Relaxed structures: Nb2CN

A uniaxial stress strained Nb2CN along [001]. Positive strain is tensile. The atoms and the rest of the lattice relaxed, so that the only stress is the imposed one.

Nb2CN (P4/nmm), unstable to distortion according to a learned potential, relaxed in PBE (VASP):
{"group": "P4/nmm", "origin": 2, "cell": {"a": 3.141, "c": 8.951}, "sites": [["C", "2c", 0.25, 0.25, 0.125], ["N", "2c", 0.25, 0.25, 0.6248], ["Nb", "2c", 0.25, 0.25, 0.3703], ["Nb", "2c", 0.25, 0.25, 0.8774]]}

Nb2CN (P4/nmm), +1.5% uniaxial strain along [001], relaxed in PBE (VASP):
{"group": "P4/nmm", "origin": 2, "cell": {"a": 3.134, "c": 9.085}, "sites": [["C", "2c", 0.25, 0.25, 0.1244], ["N", "2c", 0.25, 0.25, 0.6243], ["Nb", "2c", 0.25, 0.25, 0.3676], ["Nb", "2c", 0.25, 0.25, 0.8778]]}

Nb2CN (P4/nmm), +3% uniaxial strain along [001], relaxed in PBE (VASP):
{"group": "P4/nmm", "origin": 2, "cell": {"a": 3.128, "c": 9.22}, "sites": [["C", "2c", 0.25, 0.25, 0.1235], ["N", "2c", 0.25, 0.25, 0.624], ["Nb", "2c", 0.25, 0.25, 0.3639], ["Nb", "2c", 0.25, 0.25, 0.878]]}

Nb2CN (P4/nmm), +4.5% uniaxial strain along [001], relaxed in PBE (VASP):
{"group": "P4/nmm", "origin": 2, "cell": {"a": 3.121, "c": 9.354}, "sites": [["C", "2c", 0.25, 0.25, 0.1216], ["N", "2c", 0.25, 0.25, 0.6242], ["Nb", "2c", 0.25, 0.25, 0.3587], ["Nb", "2c", 0.25, 0.25, 0.8775]]}

Nb2CN (P4/nmm), +4.5% uniaxial strain along [001], other dimensions held, relaxed in PBE (VASP):
{"group": "P4/nmm", "origin": 2, "cell": {"a": 3.141, "c": 9.354}, "sites": [["C", "2c", 0.25, 0.25, 0.1224], ["N", "2c", 0.25, 0.25, 0.625], ["Nb", "2c", 0.25, 0.25, 0.3594], ["Nb", "2c", 0.25, 0.25, 0.8784]]}
